Computed properties of TiGeCSi (P3m1)

The starting structure is that of SiC (P6_3mc), with 1/2 of the C replaced by Ge and 1/2 of the Si replaced by Ti in one ordered arrangement.

The geometry is from PBEsol (Quantum ESPRESSO, 40 Ry cutoff) under symmetry constraints. Values from the machine-learned potential MACE-MPA-0 follow a separate relaxation.

Computing times, on virtual CPUs of a shared server
Method | k-points | One run
PBEsol (Quantum ESPRESSO) | 13×13×7 | 77 s on 2 CPUs
MACE-MPA-0 | n/a | under 1 s on 1 CPU
One run is the wall time to compute the 4-atom cell from scratch, at fixed geometry with those k-points, plus any analysis of its bands, orbitals and charges, which differs between methods.

The density of states is a broadened average over interpolated bands, and can be 20% or more from the value at the Fermi level itself. The formation energy's elemental references include diamond-cubic C.

The crystal is trigonal (P3m1). Its primitive cell in POSCAR format:
TiGeCSi
1.0
3.6263 0 0
-1.8132 -3.1405 0
0 0 -5.5206
C Si Ti Ge
1 1 1 1
Direct
0.6667 0.3333 0.0848
0.6667 0.3333 0.4233
0.3333 0.6667 0.1106
0.3333 0.6667 0.6313

Property | PBEsol | MACE-MPA-0
Formation energy (eV/atom) | −0.012 | −0.007
Volume per atom (Å³) | 15.72 | 15.99
Bulk modulus (GPa) | n/a | 106
Density of states at E_F (states/eV per atom) | 0.14 | n/a
Highest phonon at Γ (cm⁻¹) | n/a | 735

It has no band gap in PBEsol.

At 0 K, PBEsol in the program VASP finds no imaginary vibration at the zone centre.